Relaxed structures: LiAg2Ga

One point defect at a time was put into LiAg2Ga: Ag-on-Li antisite; Ga vacancy; Li-on-Ga antisite. The perfect cell has 32 atoms. Its lattice was held, and the atoms relaxed.

A neutral Ag-on-Li antisite in LiAg2Ga (Fm-3m), 32-atom cell, relaxed in PBEsol (GPAW):
{"group": "Fm-3m", "cell": {"a": 12.503}, "sites": [["Ag", "4a", 0, 0, 0], ["Ag", "32f", 0.1252, 0.1252, 0.3748], ["Ag", "32f", 0.1275, 0.1275, 0.1275], ["Ga", "8c", 0.25, 0.25, 0.25], ["Ga", "24e", 0, 0, 0.2514], ["Li", "4b", 0, 0, 0.5], ["Li", "24d", 0, 0.25, 0.25]]}

A neutral Ga vacancy in LiAg2Ga (Fm-3m), 32-atom cell, relaxed in PBEsol (GPAW):
{"group": "Fm-3m", "cell": {"a": 12.503}, "sites": [["Ag", "32f", 0.1215, 0.1215, 0.3785], ["Ag", "32f", 0.125, 0.125, 0.125], ["Ga", "4a", 0, 0, 0], ["Ga", "24d", 0, 0.25, 0.25], ["Li", "8c", 0.25, 0.25, 0.25], ["Li", "24e", 0, 0, 0.2469]]}

A neutral Li-on-Ga antisite in LiAg2Ga (Fm-3m), 32-atom cell, relaxed in PBEsol (GPAW):
{"group": "Fm-3m", "cell": {"a": 12.503}, "sites": [["Ag", "32f", 0.1248, 0.1248, 0.1248], ["Ag", "32f", 0.1254, 0.1254, 0.3746], ["Ga", "4a", 0, 0, 0], ["Ga", "24d", 0, 0.25, 0.25], ["Li", "4b", 0, 0, 0.5], ["Li", "8c", 0.25, 0.25, 0.25], ["Li", "24e", 0, 0, 0.2491]]}
